Mg3CuS2Te2 (C2)

Mg3CuS2Te2 was derived from Be2STe (I-42d) by replacing Be by Cu, then replacing 75% of the Cu by Mg in an ordered pattern.

The geometry is from PBEsol (our DFT code, 420 eV cutoff) under symmetry constraints. Single-point runs followed with the hybrid HSE06 (our DFT code). Values from the machine-learned potential SevenNet-0 follow a separate relaxation.

Computing times, on virtual CPUs of a shared AMD EPYC server
Method | k-points | One run
PBEsol (our DFT code) | 9×9×9 | 3.4 min on 1 CPU
r2SCAN (VASP) | 9×9×9 | not given
TM (VASP) | 9×9×9 | not given
HSE06 (our DFT code) | 9×9×9 | 1.7 min on 16 CPUs
SevenNet-0 | n/a | under 1 s on 1 CPU
One run is the wall time to compute the 8-atom cell from scratch, at fixed geometry with those k-points, plus any analysis of its bands, orbitals and charges, which differs between methods.

The formation energy's elemental references include the S8 molecule. HSE06 tends to make a metal's bands too wide and its moments too large, so a GGA is often nearer to measurement. The density of states is a broadened average over interpolated bands, and can be 20% or more from the value at the Fermi level itself.

{"space_group": "C2 (No. 5)", "abc_angstrom": [12.638, 6.167, 5.717], "angles": [90, 113.86, 90], "sites": [["Mg", "4c", 0.2454, 0.1291, 0.6969], ["Mg", "2b", 0, 0.5773, 0.5], ["Cu", "2a", 0, 0.1821, 0], ["S", "4c", 0.1228, 0.3614, 0.3517], ["Te", "4c", 0.386, 0.3799, 0.1083]]}

Method | Formation energy (eV/atom) | Volume per atom (Å³) | Bulk modulus (GPa) | Density of states within 0.4 eV of E_F (states/eV per atom)
PBEsol | −0.774 | 25.47 | n/a | 0.46
HSE06 | n/a | n/a | n/a | 0.29
SevenNet-0 | −0.849 | 26.37 | 45 | n/a

It has no band gap in PBEsol, and the states at the Fermi level are mainly Te p and Cu d. It has none in HSE06 either.

At 0 K, SevenNet-0 finds no imaginary vibration in a supercell of 64 atoms. Its PBEsol energy of mixing from Cu2STe and Mg2STe in the I-42d structure is +81 meV/atom.